Relaxed structures: Ti5Nb

In Ti5Nb, every Ti atom was replaced by Sc, Zr, Hf or Ta. Each began in the structure of Ti5Nb, and the atoms and the lattice relaxed within its symmetry.

Zr5Nb (Pmm2), unstable to distortion according to a learned potential, relaxed in PBEsol (VASP):
{"group": "Pmm2", "cell": {"a": 3.05, "b": 4.931, "c": 8.548}, "sites": [["Nb", "1c", 0.5, 0, 0.665], ["Zr", "1a", 0, 0, 0.9942], ["Zr", "1b", 0, 0.5, 0.5049], ["Zr", "1c", 0.5, 0, 0.3376], ["Zr", "1d", 0.5, 0.5, 0.1679], ["Zr", "1d", 0.5, 0.5, 0.8305]]}

Hf5Nb (Pmm2), held on the lattice of Ti5Nb, relaxed in PBEsol (VASP):
{"group": "Pmm2", "cell": {"a": 2.775, "b": 4.556, "c": 7.897}, "sites": [["Hf", "1a", 0, 0, 0.9977], ["Hf", "1b", 0, 0.5, 0.5021], ["Hf", "1c", 0.5, 0, 0.335], ["Hf", "1d", 0.5, 0.5, 0.1676], ["Hf", "1d", 0.5, 0.5, 0.832], ["Nb", "1c", 0.5, 0, 0.6656]]}
